Tetragonal BaSr3Sn4O12 from first principles

BaSr3Sn4O12 was derived from BaSr3Ti4O12 (P4/mmm) by replacing Ti by Sn.

How was it computed?
Structure relaxed by r2SCAN in our DFT code. Also run on that structure: G0W0@r2SCAN (VASP).

Computing times, on virtual CPUs of a shared AMD EPYC server
Method | k-points | One run
r2SCAN (our DFT code) | 6×6×2 | 61 s on 1 CPU
r2SCAN (our DFT code, second run) | 6×6×2 | 32 s on 1 CPU
MVS (VASP) | 6×6×2 | not given
HSE06 (our DFT code) | 3×3×1 | 30 s on 1 CPU
HSE12s (our DFT code) | 3×3×1 | 34 s on 1 CPU
G0W0@r2SCAN (VASP) | 4×4×1 | not given
G0W0+BSE (VASP) | 6×6×2 | not given
One run is the wall time to compute the 20-atom cell from scratch, at fixed geometry with those k-points, plus any analysis of its bands, orbitals and charges, which differs between methods. The time of a method with +BSE in its name includes its semilocal bands and screening, but not the run whose gap it borrows.

A machine-learned potential finds that this structure, once disturbed, distorts and gains at least 17 meV per atom. The G0W0@r2SCAN gap is rough, as its basis and k-mesh aren't fully converged. A static permittivity above about 25 can be sensitive to the pseudopotential for Ba. Programs then differ by 10 to 40%, and two that agree can share an error.

Where are the atoms?
{"space_group": "P4/mmm (No. 123)", "abc_angstrom": [4.078, 4.078, 16.311], "angles": [90, 90, 90], "sites": [["O", "1c", 0.5, 0.5, 0], ["O", "1d", 0.5, 0.5, 0.5], ["O", "2h", 0.5, 0.5, 0.2516], ["O", "4i", 0, 0.5, 0.1294], ["O", "4i", 0, 0.5, 0.3759], ["Sn", "2h", 0.5, 0.5, 0.1273], ["Sn", "2h", 0.5, 0.5, 0.3758], ["Sr", "1b", 0, 0, 0.5], ["Sr", "2g", 0, 0, 0.2522], ["Ba", "1a", 0, 0, 0]]}

What is known of its stability?
At 0 K, r2SCAN finds no imaginary vibration at the zone centre, though the machine-learned potential MACE-MPA-0 finds it unstable, with imaginary vibration in a supercell of 80 atoms (down to 167i cm⁻¹).

What does the calculation predict?
Property | r2SCAN | G0W0@r2SCAN
Band gap (eV) | 1.99 | 3.27
Formation energy (eV/atom) | −2.452 | n/a
Volume per atom (Å³) | 13.56 | n/a
Mean static permittivity | 33.4 | n/a

In r2SCAN the gap is indirect; the valence edge is mainly O p; the conduction edge is mainly Sn s and O s. PBEsol in our DFT code disagrees on the mean static permittivity, giving 64.2. Local-orbital PBEsol in the program CP2K disagrees on the band gap, giving 1.10 eV. Excitons were added by the Bethe-Salpeter equation (G0W0+BSE, in VASP), on r2SCAN bands moved rigidly to the gap of G0W0@r2SCAN. The equation's k-mesh and limited bands can put its refractive index 5% off, or 10% near the absorption edge. Too narrow a borrowed gap puts the excitons too low by as much, and an index too high. In G0W0+BSE, the mean refractive index at 589 nm is 2.00.

What has been measured?
A sample of this composition has been made, with a cell that fits Pnma (Sales et al., 2014).